Relaxed structures: Ta2W2GeSi7

In Ta2W2GeSi7, every W atom was replaced by V or Mo. Each began in the structure of Ta2W2GeSi7, and the atoms and the lattice relaxed within its symmetry.

Ta2W2GeSi7 (Imm2), relaxed in AM05 (SIESTA):
{"group": "Imm2", "cell": {"a": 4.579, "b": 4.58, "c": 16.021}, "sites": [["Ge", "2b", 0, 0.5, 0.1663], ["Si", "2a", 0, 0, 0.0815], ["Si", "2a", 0, 0, 0.4166], ["Si", "2a", 0, 0, 0.5819], ["Si", "2a", 0, 0, 0.9163], ["Si", "2b", 0, 0.5, 0.3354], ["Si", "2b", 0, 0.5, 0.6671], ["Si", "2b", 0, 0.5, 0.8335], ["Ta", "2a", 0, 0, 0.7511], ["Ta", "2b", 0, 0.5, 0.5004], ["W", "2a", 0, 0, 0.2517], ["W", "2b", 0, 0.5, 0.9982]]}

Ta2V2GeSi7 (Imm2), relaxed in PBE (GPAW):
{"group": "Imm2", "cell": {"a": 4.585, "b": 4.588, "c": 16.186}, "sites": [["Ge", "2a", 0, 0, 0.8349], ["Si", "2a", 0, 0, 0.1649], ["Si", "2a", 0, 0, 0.3316], ["Si", "2a", 0, 0, 0.666], ["Si", "2b", 0, 0.5, 0.0846], ["Si", "2b", 0, 0.5, 0.4177], ["Si", "2b", 0, 0.5, 0.5821], ["Si", "2b", 0, 0.5, 0.9196], ["Ta", "2a", 0, 0, 0.4998], ["Ta", "2b", 0, 0.5, 0.7487], ["V", "2a", 0, 0, 0.0016], ["V", "2b", 0, 0.5, 0.2484]]}

Ta2V2GeSi7 (Imm2), relaxed in AM05 (SIESTA):
{"group": "Imm2", "cell": {"a": 4.523, "b": 4.527, "c": 16.029}, "sites": [["Ge", "2b", 0, 0.5, 0.8352], ["Si", "2a", 0, 0, 0.0848], ["Si", "2a", 0, 0, 0.4173], ["Si", "2a", 0, 0, 0.5821], ["Si", "2a", 0, 0, 0.9195], ["Si", "2b", 0, 0.5, 0.1648], ["Si", "2b", 0, 0.5, 0.3317], ["Si", "2b", 0, 0.5, 0.6659], ["Ta", "2a", 0, 0, 0.7488], ["Ta", "2b", 0, 0.5, 0.4997], ["V", "2a", 0, 0, 0.2486], ["V", "2b", 0, 0.5, 0.0015]]}

Ta2Mo2GeSi7 (Imm2), relaxed in PBE (GPAW):
{"group": "Imm2", "cell": {"a": 4.628, "b": 4.629, "c": 16.162}, "sites": [["Ge", "2a", 0, 0, 0.8336], ["Mo", "2a", 0, 0, 0.0017], ["Mo", "2b", 0, 0.5, 0.2483], ["Si", "2a", 0, 0, 0.1665], ["Si", "2a", 0, 0, 0.3323], ["Si", "2a", 0, 0, 0.6652], ["Si", "2b", 0, 0.5, 0.0835], ["Si", "2b", 0, 0.5, 0.4187], ["Si", "2b", 0, 0.5, 0.5832], ["Si", "2b", 0, 0.5, 0.9186], ["Ta", "2a", 0, 0, 0.4996], ["Ta", "2b", 0, 0.5, 0.7488]]}

Ta2Mo2GeSi7 (Imm2), relaxed in AM05 (SIESTA):
{"group": "Imm2", "cell": {"a": 4.574, "b": 4.576, "c": 16.034}, "sites": [["Ge", "2a", 0, 0, 0.8338], ["Mo", "2a", 0, 0, 0.0018], ["Mo", "2b", 0, 0.5, 0.2484], ["Si", "2a", 0, 0, 0.1664], ["Si", "2a", 0, 0, 0.3327], ["Si", "2a", 0, 0, 0.6648], ["Si", "2b", 0, 0.5, 0.0835], ["Si", "2b", 0, 0.5, 0.4186], ["Si", "2b", 0, 0.5, 0.5835], ["Si", "2b", 0, 0.5, 0.9182], ["Ta", "2a", 0, 0, 0.4996], ["Ta", "2b", 0, 0.5, 0.7488]]}
